Computed properties of CdPd2Zn (Fm-3m)

CdPd2Zn was modelled from MgPd2Zn (Fm-3m) by replacing Mg by Cd.

We optimised the atoms and lattice with plane-wave r2SCAN in our DFT code, keeping the symmetry. We then ran RPA@r2SCAN (VASP) on the result. For comparison we relaxed it with the hybrid HSE06 (our DFT code) and PBEsol (our DFT code).

Computing times, on virtual CPUs of a shared AMD EPYC server
Method | k-points | One run
r2SCAN (our DFT code) | 11×11×11 | 24 s on 1 CPU
r2SCAN (VASP) | 11×11×11 | not given
PBEsol (our DFT code) | 11×11×11 | 16 s on 1 CPU
rMS-RPBEl (VASP) | 11×11×11 | not given
SCAN (GPAW) | 11×11×11 | not given
HSE06 (our DFT code) | 9×9×9 | 22 s on 6 CPUs
HSEsol (our DFT code) | 9×9×9 | 27 s on 4 CPUs
RPA@r2SCAN (VASP) | n/a | not given
One run is the wall time to compute the 4-atom cell from scratch, at fixed geometry with those k-points, plus any analysis of its bands, orbitals and charges, which differs between methods. The RPA's time for a cell covers about twenty starts of its program, on the primitive cell and several k-meshes, which count as one run.

A machine-learned potential finds that this structure, once disturbed, distorts and gains at least 15 meV per atom. The RPA's numerical error is about 5 meV per atom in a crystal with a clear gap and 15 in one without, or at times three times that, so it doesn't resolve smaller differences. The Fermi velocity is from interpolated bands, which at times puts it 10 to 20% too low. HSE06 tends to make a metal's bands too wide and its moments too large, so a GGA is often nearer to measurement. The density of states is a broadened average over interpolated bands, and can be 20% or more from the value at the Fermi level itself.

The crystal is cubic (Fm-3m). Its primitive cell in POSCAR format:
CdPd2Zn
1.0
0 3.1431 3.1431
3.1431 0 3.1431
3.1431 3.1431 0
Cd Zn Pd
1 1 2
Direct
0 0 0
0.5 0.5 0.5
0.25 0.25 0.25
0.75 0.75 0.75

Property | Method and value
Formation energy (eV/atom) | r2SCAN gives −0.470, HSE06 gives −0.601, PBEsol gives −0.439, RPA@r2SCAN gives −0.525
Volume per atom (Å³) | r2SCAN gives 15.53, HSE06 gives 15.76, PBEsol gives 15.20
Density of states at E_F (states/eV per atom) | r2SCAN gives 0.38, HSE06 gives 0.33, PBEsol gives 0.41
Highest phonon at Γ (cm⁻¹) | HSE06 gives 176, PBEsol gives 188
Mean Fermi velocity (10⁵ m/s) | r2SCAN gives 8.5, HSE06 gives 9.8, PBEsol gives 7.8

It has no band gap in r2SCAN. It has none in HSE06 or HSEsol either.

At 0 K, PBEsol finds it unstable against strain.